Relaxed structures: SiC

In SiC, one Si atom in 16 (site 2 of 2) was replaced by Fe, Ge or As. All runs used one cell of 32 atoms, in which the atoms and the lattice relaxed.

Fe substituting for Si (site 2 of 2) in SiC (P63mc), 1 in 16, relaxed in r2SCAN (our DFT code):
{"group": "P3m1", "cell": {"a": 6.159, "c": 10.083}, "sites": [["C", "1a", 0, 0, 0.56], ["C", "1b", "1/3", "2/3", 0.3126], ["C", "1b", "1/3", "2/3", 0.8124], ["C", "1c", "2/3", "1/3", 0.0619], ["C", "3d", 0.0001, 0.5001, 0.5614], ["C", "3d", 0.1669, 0.3337, 0.0623], ["C", "3d", 0.3333, 0.1666, 0.3126], ["C", "3d", 0.335, 0.1675, 0.813], ["Fe", "1a", 0, 0, 0.7502], ["Si", "1b", "1/3", "2/3", 0.4995], ["Si", "1b", "1/3", "2/3", 0.9999], ["Si", "1c", "2/3", "1/3", 0.2505], ["Si", "3d", 0.0026, 0.5013, 0.7485], ["Si", "3d", 0.1667, 0.3334, 0.2503], ["Si", "3d", 0.332, 0.166, 0.0006], ["Si", "3d", 0.3335, 0.1667, 0.5007]]}

Fe substituting for Si (site 2 of 2) in SiC (P63mc), 1 in 16, relaxed in PBEsol (Quantum ESPRESSO):
{"group": "P3m1", "cell": {"a": 6.156, "c": 10.074}, "sites": [["C", "1a", 0, 0, 0.5612], ["C", "1b", "1/3", "2/3", 0.3127], ["C", "1b", "1/3", "2/3", 0.8126], ["C", "1c", "2/3", "1/3", 0.0614], ["C", "3d", 0.0002, 0.5001, 0.5614], ["C", "3d", 0.1669, 0.3338, 0.0624], ["C", "3d", 0.3325, 0.1663, 0.8125], ["C", "3d", 0.3332, 0.1666, 0.3127], ["Fe", "1a", 0, 0, 0.7499], ["Si", "1b", "1/3", "2/3", 0.4996], ["Si", "1b", "1/3", "2/3", 0.9999], ["Si", "1c", "2/3", "1/3", 0.2505], ["Si", "3d", 0.003, 0.5015, 0.7484], ["Si", "3d", 0.1667, 0.3334, 0.2504], ["Si", "3d", 0.3314, 0.1657, 0.0005], ["Si", "3d", 0.3335, 0.1667, 0.501]]}

Fe substituting for Si (site 2 of 2) in SiC (P63mc), 1 in 16, relaxed in LDA (our DFT code):
{"group": "P3m1", "cell": {"a": 6.117, "c": 10.01}, "sites": [["C", "1a", 0, 0, 0.5615], ["C", "1b", "1/3", "2/3", 0.3127], ["C", "1b", "1/3", "2/3", 0.8126], ["C", "1c", "2/3", "1/3", 0.0613], ["C", "3d", 0.0002, 0.5001, 0.5614], ["C", "3d", 0.1669, 0.3338, 0.0624], ["C", "3d", 0.3322, 0.1661, 0.8124], ["C", "3d", 0.3332, 0.1666, 0.3128], ["Fe", "1a", 0, 0, 0.7499], ["Si", "1b", "1/3", "2/3", 0.4996], ["Si", "1b", "1/3", "2/3", 0.9999], ["Si", "1c", "2/3", "1/3", 0.2505], ["Si", "3d", 0.0031, 0.5016, 0.7484], ["Si", "3d", 0.1667, 0.3334, 0.2505], ["Si", "3d", 0.3313, 0.1657, 0.0004], ["Si", "3d", 0.3335, 0.1667, 0.5011]]}

Fe substituting for Si (site 2 of 2) in SiC (P63mc), 1 in 16, relaxed in r2SCAN+rVV10 (our DFT code):
{"group": "P3m1", "cell": {"a": 6.153, "c": 10.073}, "sites": [["C", "1a", 0, 0, 0.5602], ["C", "1b", "1/3", "2/3", 0.3126], ["C", "1b", "1/3", "2/3", 0.8124], ["C", "1c", "2/3", "1/3", 0.0619], ["C", "3d", 0.0002, 0.5001, 0.5614], ["C", "3d", 0.1669, 0.3337, 0.0623], ["C", "3d", 0.3333, 0.1666, 0.3127], ["C", "3d", 0.3348, 0.1674, 0.813], ["Fe", "1a", 0, 0, 0.7502], ["Si", "1b", "1/3", "2/3", 0.4995], ["Si", "1b", "1/3", "2/3", 0.9999], ["Si", "1c", "2/3", "1/3", 0.2505], ["Si", "3d", 0.0026, 0.5013, 0.7485], ["Si", "3d", 0.1667, 0.3334, 0.2503], ["Si", "3d", 0.3319, 0.166, 0.0006], ["Si", "3d", 0.3334, 0.1667, 0.5008]]}

Ge substituting for Si (site 2 of 2) in SiC (P63mc), 1 in 16, relaxed in r2SCAN (our DFT code):
{"group": "P3m1", "cell": {"a": 6.174, "c": 10.107}, "sites": [["C", "1a", 0, 0, 0.5553], ["C", "1b", "1/3", "2/3", 0.3127], ["C", "1b", "1/3", "2/3", 0.8124], ["C", "1c", "2/3", "1/3", 0.0634], ["C", "3d", 0.1667, 0.3334, 0.0619], ["C", "3d", 0.334, 0.167, 0.3119], ["C", "3d", 0.3428, 0.1714, 0.815], ["C", "3d", 0.5001, 0.0002, 0.562], ["Ge", "1a", 0, 0, 0.7499], ["Si", "1b", "1/3", "2/3", 0.5002], ["Si", "1b", "1/3", "2/3", 0.9999], ["Si", "1c", "2/3", "1/3", 0.2498], ["Si", "3d", 0.1668, 0.3335, 0.2498], ["Si", "3d", 0.3344, 0.1672, 0.4986], ["Si", "3d", 0.3348, 0.1674, 0.0011], ["Si", "3d", 0.5004, 0.0009, 0.7503]]}

Ge substituting for Si (site 2 of 2) in SiC (P63mc), 1 in 16, relaxed in PBEsol (Quantum ESPRESSO):
{"group": "P3m1", "cell": {"a": 6.173, "c": 10.104}, "sites": [["C", "1a", 0, 0, 0.5554], ["C", "1b", "1/3", "2/3", 0.3127], ["C", "1b", "1/3", "2/3", 0.8123], ["C", "1c", "2/3", "1/3", 0.0634], ["C", "3d", 0.1667, 0.3334, 0.0619], ["C", "3d", 0.3339, 0.167, 0.3119], ["C", "3d", 0.3426, 0.1713, 0.815], ["C", "3d", 0.5001, 0.0002, 0.562], ["Ge", "1a", 0, 0, 0.7499], ["Si", "1b", "1/3", "2/3", 0.5002], ["Si", "1b", "1/3", "2/3", 0.9999], ["Si", "1c", "2/3", "1/3", 0.2498], ["Si", "3d", 0.1668, 0.3335, 0.2499], ["Si", "3d", 0.3345, 0.1672, 0.4987], ["Si", "3d", 0.3348, 0.1674, 0.0012], ["Si", "3d", 0.5004, 0.0008, 0.7503]]}

Ge substituting for Si (site 2 of 2) in SiC (P63mc), 1 in 16, relaxed in LDA (our DFT code):
{"group": "P3m1", "cell": {"a": 6.135, "c": 10.041}, "sites": [["C", "1a", 0, 0, 0.5555], ["C", "1b", "1/3", "2/3", 0.3127], ["C", "1b", "1/3", "2/3", 0.8123], ["C", "1c", "2/3", "1/3", 0.0634], ["C", "3d", 0.1667, 0.3334, 0.0619], ["C", "3d", 0.3339, 0.167, 0.3119], ["C", "3d", 0.3424, 0.1712, 0.8149], ["C", "3d", 0.5001, 0.0002, 0.562], ["Ge", "1a", 0, 0, 0.7499], ["Si", "1b", "1/3", "2/3", 0.5002], ["Si", "1b", "1/3", "2/3", 0.9998], ["Si", "1c", "2/3", "1/3", 0.2498], ["Si", "3d", 0.1668, 0.3335, 0.2499], ["Si", "3d", 0.3345, 0.1672, 0.4987], ["Si", "3d", 0.3347, 0.1674, 0.0012], ["Si", "3d", 0.5004, 0.0008, 0.7503]]}

Ge substituting for Si (site 2 of 2) in SiC (P63mc), 1 in 16, relaxed in r2SCAN+rVV10 (our DFT code):
{"group": "P3m1", "cell": {"a": 6.168, "c": 10.097}, "sites": [["C", "1a", 0, 0, 0.5553], ["C", "1b", "1/3", "2/3", 0.3127], ["C", "1b", "1/3", "2/3", 0.8123], ["C", "1c", "2/3", "1/3", 0.0634], ["C", "3d", 0.1667, 0.3334, 0.0619], ["C", "3d", 0.334, 0.167, 0.3119], ["C", "3d", 0.3427, 0.1714, 0.815], ["C", "3d", 0.5001, 0.0002, 0.562], ["Ge", "1a", 0, 0, 0.7499], ["Si", "1b", "1/3", "2/3", 0.5002], ["Si", "1b", "1/3", "2/3", 0.9998], ["Si", "1c", "2/3", "1/3", 0.2498], ["Si", "3d", 0.1668, 0.3335, 0.2498], ["Si", "3d", 0.3344, 0.1672, 0.4987], ["Si", "3d", 0.3348, 0.1674, 0.0011], ["Si", "3d", 0.5004, 0.0009, 0.7503]]}

As substituting for Si (site 2 of 2) in SiC (P63mc), 1 in 16, relaxed in r2SCAN (our DFT code):
{"group": "P3m1", "cell": {"a": 6.182, "c": 10.082}, "sites": [["As", "1a", 0, 0, 0.7512], ["C", "1a", 0, 0, 0.5586], ["C", "1b", "1/3", "2/3", 0.312], ["C", "1b", "1/3", "2/3", 0.8123], ["C", "1c", "2/3", "1/3", 0.0628], ["C", "3d", 0.0003, 0.5002, 0.5618], ["C", "3d", 0.1667, 0.3333, 0.0616], ["C", "3d", 0.3329, 0.1664, 0.3122], ["C", "3d", 0.3425, 0.1712, 0.814], ["Si", "1b", "1/3", "2/3", 0.499], ["Si", "1b", "1/3", "2/3", 0.9997], ["Si", "1c", "2/3", "1/3", 0.2508], ["Si", "3d", 0.0029, 0.5015, 0.749], ["Si", "3d", 0.1667, 0.3333, 0.2499], ["Si", "3d", 0.3343, 0.1671, 0.0027], ["Si", "3d", 0.3372, 0.1686, 0.4986]]}

As substituting for Si (site 2 of 2) in SiC (P63mc), 1 in 16, relaxed in PBEsol (Quantum ESPRESSO):
{"group": "P3m1", "cell": {"a": 6.184, "c": 10.078}, "sites": [["As", "1a", 0, 0, 0.7513], ["C", "1a", 0, 0, 0.5581], ["C", "1b", "1/3", "2/3", 0.3119], ["C", "1b", "1/3", "2/3", 0.8123], ["C", "1c", "2/3", "1/3", 0.0629], ["C", "3d", 0.0004, 0.5002, 0.5618], ["C", "3d", 0.1667, 0.3334, 0.0616], ["C", "3d", 0.3329, 0.1664, 0.312], ["C", "3d", 0.3432, 0.1716, 0.8142], ["Si", "1b", "1/3", "2/3", 0.499], ["Si", "1b", "1/3", "2/3", 0.9998], ["Si", "1c", "2/3", "1/3", 0.2509], ["Si", "3d", 0.003, 0.5015, 0.7489], ["Si", "3d", 0.1667, 0.3333, 0.2499], ["Si", "3d", 0.3343, 0.1672, 0.003], ["Si", "3d", 0.3373, 0.1687, 0.4985]]}

As substituting for Si (site 2 of 2) in SiC (P63mc), 1 in 16, relaxed in LDA (our DFT code):
{"group": "P3m1", "cell": {"a": 6.143, "c": 10.012}, "sites": [["As", "1a", 0, 0, 0.7513], ["C", "1a", 0, 0, 0.5589], ["C", "1b", "1/3", "2/3", 0.3119], ["C", "1b", "1/3", "2/3", 0.8123], ["C", "1c", "2/3", "1/3", 0.0626], ["C", "3d", 0.0004, 0.5002, 0.5618], ["C", "3d", 0.1667, 0.3334, 0.0616], ["C", "3d", 0.3328, 0.1664, 0.3121], ["C", "3d", 0.3418, 0.1709, 0.8139], ["Si", "1b", "1/3", "2/3", 0.4991], ["Si", "1b", "1/3", "2/3", 0.9998], ["Si", "1c", "2/3", "1/3", 0.2509], ["Si", "3d", 0.003, 0.5015, 0.749], ["Si", "3d", 0.1667, 0.3333, 0.2499], ["Si", "3d", 0.3342, 0.1671, 0.0028], ["Si", "3d", 0.3372, 0.1686, 0.4986]]}

As substituting for Si (site 2 of 2) in SiC (P63mc), 1 in 16, relaxed in r2SCAN+rVV10 (our DFT code):
{"group": "P3m1", "cell": {"a": 6.176, "c": 10.073}, "sites": [["As", "1a", 0, 0, 0.7512], ["C", "1a", 0, 0, 0.5587], ["C", "1b", "1/3", "2/3", 0.312], ["C", "1b", "1/3", "2/3", 0.8123], ["C", "1c", "2/3", "1/3", 0.0628], ["C", "3d", 0.0004, 0.5002, 0.5618], ["C", "3d", 0.1667, 0.3333, 0.0616], ["C", "3d", 0.3329, 0.1664, 0.3122], ["C", "3d", 0.3424, 0.1712, 0.814], ["Si", "1b", "1/3", "2/3", 0.499], ["Si", "1b", "1/3", "2/3", 0.9997], ["Si", "1c", "2/3", "1/3", 0.2508], ["Si", "3d", 0.0029, 0.5015, 0.749], ["Si", "3d", 0.1666, 0.3333, 0.2499], ["Si", "3d", 0.3342, 0.1671, 0.0027], ["Si", "3d", 0.3373, 0.1686, 0.4986]]}
